Relaxed structures: Se

Biaxial strain was applied to pure Se in the (0001) plane. Positive strain is tensile. The atoms and the rest of the lattice relaxed, so that the only stress is the imposed one.

Se (P3221), relaxed in r2SCAN+D3(BJ) (GPAW):
{"group": "P3_221", "cell": {"a": 4.282, "c": 5.026}, "sites": [["Se", "3a", 0, 0.2289, "1/3"]]}

Se (P3221), +0.8% biaxial strain in the (0001) plane, relaxed in PBE+D3(BJ) (VASP):
{"group": "P3_221", "cell": {"a": 4.092, "c": 5.114}, "sites": [["Se", "3a", 0, 0.2464, "1/3"]]}

Se (P3221), +0.8% biaxial strain in the (0001) plane, relaxed in r2SCAN+D3(BJ) (GPAW):
{"group": "P3_221", "cell": {"a": 4.317, "c": 5.008}, "sites": [["Se", "3a", 0, 0.2273, "1/3"]]}

Se (P3221), +0.8% biaxial strain in the (0001) plane, relaxed in LDA (CP2K):
{"group": "P3_221", "cell": {"a": 3.984, "c": 5.092}, "sites": [["Se", "3a", 0, 0.2571, "1/3"]]}

Se (P3221), +1.6% biaxial strain in the (0001) plane, relaxed in PBE+D3(BJ) (VASP):
{"group": "P3_221", "cell": {"a": 4.124, "c": 5.092}, "sites": [["Se", "3a", 0, 0.2447, "1/3"]]}

Se (P3221), +1.6% biaxial strain in the (0001) plane, relaxed in r2SCAN+D3(BJ) (GPAW):
{"group": "P3_221", "cell": {"a": 4.351, "c": 4.991}, "sites": [["Se", "3a", 0, 0.2258, "1/3"]]}

Se (P3221), +1.6% biaxial strain in the (0001) plane, relaxed in LDA (CP2K):
{"group": "P3_221", "cell": {"a": 4.016, "c": 5.069}, "sites": [["Se", "3a", 0, 0.2552, "1/3"]]}

Se (P3221), +2.4% biaxial strain in the (0001) plane, relaxed in PBE+D3(BJ) (VASP):
{"group": "P3_221", "cell": {"a": 4.157, "c": 5.072}, "sites": [["Se", "3a", 0, 0.243, "1/3"]]}

Se (P3221), +2.4% biaxial strain in the (0001) plane, relaxed in r2SCAN+D3(BJ) (GPAW):
{"group": "P3_221", "cell": {"a": 4.385, "c": 4.975}, "sites": [["Se", "3a", 0, 0.2243, "1/3"]]}

Se (P3221), +2.4% biaxial strain in the (0001) plane, relaxed in LDA (CP2K):
{"group": "P3_221", "cell": {"a": 4.048, "c": 5.046}, "sites": [["Se", "3a", 0, 0.2533, "1/3"]]}

Se (P3221), +2.4% biaxial strain in the (0001) plane, other dimensions held, relaxed in PBE+D3(BJ) (VASP):
{"group": "P3_221", "cell": {"a": 4.157, "c": 5.136}, "sites": [["Se", "3a", 0, 0.2407, "1/3"]]}

Se (P3221), +2.4% biaxial strain in the (0001) plane, other dimensions held, relaxed in r2SCAN+D3(BJ) (GPAW):
{"group": "P3_221", "cell": {"a": 4.385, "c": 5.027}, "sites": [["Se", "3a", 0, 0.2228, "1/3"]]}

Se (P3221), +2.4% biaxial strain in the (0001) plane, other dimensions held, relaxed in LDA (CP2K):
{"group": "P3_221", "cell": {"a": 4.048, "c": 5.116}, "sites": [["Se", "3a", 0, 0.2506, "1/3"]]}
